Trigonal Rb4EuMg3F12 from first principles

The starting structure is that of Cs4CaMg3F12 (R-3m), with Ca replaced by Eu, and Cs replaced by Rb.

Method
VASP relaxed the atoms and the lattice in PBE+U, with PBE PAW potentials (F, Mg, Rb_sv, Eu), a 520 eV cutoff, Gaussian smearing of 0.05 eV, U = 6 eV on Eu f and 4×4×4 k-points along the computed cell's own vectors. The spins are collinear and spin–orbit coupling is left out, so no moment has an orbital part. An atom's moment is the part within a sphere round it, so the atoms' moments needn't add up to the cell's.

Computing times, on virtual CPUs of a shared server
Method | k-points | Work | Runs | Total CPU time
PBE+U (VASP) | 4×4×4 | 1 cell of 20 atoms, relaxed | 4 | 4.4 h
A total includes any relaxation, mostly from another method's geometry, and further runs for band edges, spin states, other properties or references, whose cells and meshes can differ.

The PBE+U formation energy is against the pure elements, each relaxed by the same method. It includes the fitted corrections of Wang et al. (2021) that the Materials Project uses: −0.462 eV for each F. In a test on known compounds, such values lay typically 0.05 eV per atom from measured enthalpies, and over 0.18 in one case of ten. It doesn't show whether the crystal is stable against other compounds.

Structure
The crystal is trigonal, R-3m (No. 166, hexagonal axes), with a = 6.205 Å, c = 31.317 Å. These and the sites are of the conventional cell, and the computed one has 20 atoms.

Element | Site | Position | Spin moment in PBE+U (μB)
F | 18h | 0.1768, 0.3536, 0.0477 | −0.01
F | 18h | 0.0492, 0.5246, 0.1254 | 0.00
Mg | 3b | 0, 0, 1/2 | 0.00
Mg | 6c | 0, 0, 0.4127 | 0.00
Rb | 6c | 0, 0, 0.1316 | 0.00
Rb | 6c | 0, 0, 0.2735 | 0.00
Eu | 3a | 0, 0, 0 | 6.74

Results
Net spin moment of the 20-atom cell: PBE+U gives 7.00 μB
Formation energy: PBE+U gives −3.549 eV/atom
Volume: PBE+U gives 17.40 Å³ per atom

In PBE+U the state given has parallel spins, and a gap at the computed k-points. Its spins started with sizes of 7 μB on Eu. The crystal was relaxed from a start with parallel spins. No other order was tried, so the true one is left open. The relaxation kept the symmetry of the atoms and their starting spins. Any distortions of under 0.02 Å were then averaged out.